Relaxed structures: La2Zn5Al3

One point defect at a time was put into La2Zn5Al3: Al vacancy (5-fold site); He interstitial; C interstitial. The perfect cell has 30 atoms. Its lattice was held, and the atoms relaxed.

A neutral Al vacancy (5-fold site) in La2Zn5Al3 (P-4m2), 30-atom cell, relaxed in r2SCAN:
29
Lattice="4.3384 4.3384 0 -8.6768 4.3384 0 0 0 10.5762" pbc="T T T"
Zn -2.157 4.324 1.306
Zn 2.169 4.338 1.334
Zn -6.519 4.353 1.306
La 0 2.169 2.55
La -4.358 2.193 2.606
La -4.318 6.484 2.606
Al -2.102 4.314 3.835
Al -6.574 4.363 3.835
Al 2.169 4.338 3.907
Zn -2.169 6.508 5.25
Zn 2.068 2.148 5.32
Zn -2.068 2.19 5.32
Al -4.338 4.338 5.269
Al 0.003 0.385 5.447
Al -0.003 3.954 5.447
Al 0.044 6.385 6.651
Al -4.382 6.63 6.651
La -6.482 4.342 7.948
La -2.195 4.335 7.948
La 2.169 4.338 8.01
Zn -4.361 2.181 9.179
Zn -4.316 6.495 9.179
Zn 0 2.169 9.33
Zn -2.228 2.163 10.553
Zn -4.338 4.338 10.56
Zn 0.001 4.395 10.556
Zn -6.449 6.514 10.553
Zn -2.169 6.508 10.556
Zn -4.339 8.62 10.556

A neutral Al vacancy (5-fold site) in La2Zn5Al3 (P-4m2), 30-atom cell, relaxed in PBEsol:
29
Lattice="4.2939 4.2939 0 -8.5878 4.2939 0 0 0 10.5134" pbc="T T T"
Zn -6.46 4.313 1.304
Zn -2.128 4.275 1.304
Zn 2.147 4.294 1.32
La -4.305 2.177 2.541
La -4.283 6.41 2.541
La 0 2.147 2.566
Al -6.524 4.301 3.811
Al -2.063 4.287 3.811
Al 2.147 4.294 3.884
Al -4.294 4.294 5.247
Zn -2.147 6.441 5.233
Zn 2.09 2.12 5.293
Zn -2.09 2.174 5.293
Al 0.001 0.451 5.484
Al -0.001 3.843 5.484
Al 0.025 6.302 6.646
Al -4.319 6.58 6.646
La -6.383 4.28 7.931
La -2.204 4.307 7.931
La 2.147 4.294 7.971
Zn 0 2.147 8.995
Zn 0.008 6.421 9.176
Zn -4.301 6.46 9.176
Zn 0.002 0.054 10.468
Zn -2.092 2.143 10.467
Zn 2.092 2.151 10.467
Zn -0.002 4.24 10.468
Zn -4.294 4.294 10.511
Zn -2.147 6.441 10.508

A neutral He interstitial in La2Zn5Al3 (P-4m2), 30-atom cell, relaxed in r2SCAN:
31
Lattice="4.3384 4.3384 0 -8.6768 4.3384 0 0 0 10.5762" pbc="T T T"
Zn -2.189 2.383 0
Zn -2.15 6.294 0
Zn 0 0 0.058
Zn -0.104 4.315 0.055
Zn -4.235 4.362 0.055
Zn -6.46 4.141 1.203
Zn 2.122 4.536 1.203
Zn -2.169 4.338 1.521
He 2.169 2.169 2.081
La -4.338 2.169 2.661
La -0.077 2.17 2.675
La -4.262 6.507 2.675
Al -6.511 4.309 3.793
Al 2.173 4.367 3.793
Al -2.169 4.338 3.989
Al 0 0 5.321
Zn 2.169 2.169 5.292
Zn -2.165 2.107 5.359
Al -4.411 4.341 5.355
Al 0.072 4.336 5.355
Zn -2.174 6.569 5.359
Al -4.338 2.169 6.84
Al 0.035 2.155 6.823
Al -4.373 6.522 6.823
La -2.169 4.338 7.906
La -6.503 4.303 8.037
La 2.165 4.374 8.037
Zn -4.338 2.169 9.336
Zn -0.066 2.164 9.31
Zn -4.272 6.513 9.31
Zn 2.169 2.169 10.323

A neutral He interstitial in La2Zn5Al3 (P-4m2), 30-atom cell, relaxed in PBEsol:
31
Lattice="4.2939 4.2939 0 -8.5878 4.2939 0 0 0 10.5134" pbc="T T T"
Zn -2.165 2.344 0
Zn -4.19 4.316 0.049
Zn -0.104 4.272 0.049
Zn -2.129 6.244 0
Zn 0 0 0.054
Zn -6.392 4.118 1.193
Zn 2.098 4.47 1.193
Zn -2.147 4.294 1.504
He 2.147 2.147 2.146
La -4.294 2.147 2.633
La -0.07 2.148 2.643
La -4.224 6.44 2.643
Al -6.444 4.26 3.747
Al 2.15 4.327 3.747
Al -2.147 4.294 3.945
Al 0 0 5.284
Zn -2.142 2.088 5.325
Zn 2.147 2.147 5.26
Al -4.366 4.294 5.32
Al 0.072 4.294 5.32
Zn -2.151 6.5 5.325
Al -4.294 2.147 6.814
Al 0.034 2.133 6.795
Al -4.328 6.454 6.795
La -2.147 4.294 7.87
La -6.436 4.264 7.994
La 2.142 4.324 7.994
Zn -4.294 2.147 9.278
Zn -0.062 2.14 9.251
Zn -4.232 6.448 9.251
Zn 2.147 2.147 10.297

A neutral C interstitial in La2Zn5Al3 (P-4m2), 30-atom cell, relaxed in r2SCAN:
31
Lattice="4.3384 4.3384 0 -8.6768 4.3384 0 0 0 10.5762" pbc="T T T"
Zn -0.122 0.122 0
Zn -1.98 1.98 0
Zn 2.053 2.285 0
Zn 0.18 4.158 0
Zn -4.307 4.307 0
Zn -2.137 6.475 0
Zn -2.071 4.248 1.169
Zn -6.534 4.374 1.171
Zn 2.193 4.298 1.559
La -4.282 2.148 2.459
La -4.294 6.493 2.451
La 0.079 2.173 2.955
Al -6.377 4.207 3.646
Al -2.221 4.391 3.65
Al 2.231 4.368 4.121
Zn -2.388 2.388 5.288
C 1.125 3.214 5.288
Al -4.291 4.291 5.288
Al -0.247 4.585 5.288
Zn -6.151 6.151 5.288
Zn -2.149 6.487 5.288
Al -4.041 8.38 5.288
Al -0.029 2.107 6.455
Al -4.391 2.221 6.927
Al -4.207 6.377 6.931
La 2.165 4.259 7.621
La -6.493 4.294 8.125
La -2.148 4.282 8.117
Zn 0.04 2.145 9.017
Zn 0.09 6.409 9.407
Zn -4.374 6.534 9.405

A neutral C interstitial in La2Zn5Al3 (P-4m2), 30-atom cell, relaxed in PBEsol:
31
Lattice="4.2939 4.2939 0 -8.5878 4.2939 0 0 0 10.5134" pbc="T T T"
Zn -0.122 0.122 0
Zn -1.957 1.957 0
Zn 2.028 2.266 0
Zn 0.185 4.109 0
Zn -4.262 4.262 0
Zn -2.12 6.414 0
Zn -2.042 4.201 1.149
Zn -6.472 4.338 1.155
Zn 2.175 4.256 1.557
La -4.236 2.122 2.433
La -4.254 6.429 2.431
La 0.085 2.157 2.942
Al -6.307 4.158 3.6
Al -2.203 4.349 3.599
Al 2.215 4.334 4.081
Zn -2.363 2.363 5.257
C 1.116 3.177 5.257
Al -4.245 4.245 5.257
Al -0.255 4.549 5.257
Zn -6.082 6.082 5.257
Zn -2.126 6.42 5.257
Al -3.998 8.292 5.257
Al -0.04 2.078 6.432
Al -4.349 2.203 6.914
Al -4.158 6.307 6.914
La 2.137 4.209 7.572
La -2.122 4.236 8.081
La -6.429 4.254 8.082
Zn 0.038 2.119 8.957
Zn 0.093 6.335 9.365
Zn -4.338 6.472 9.358
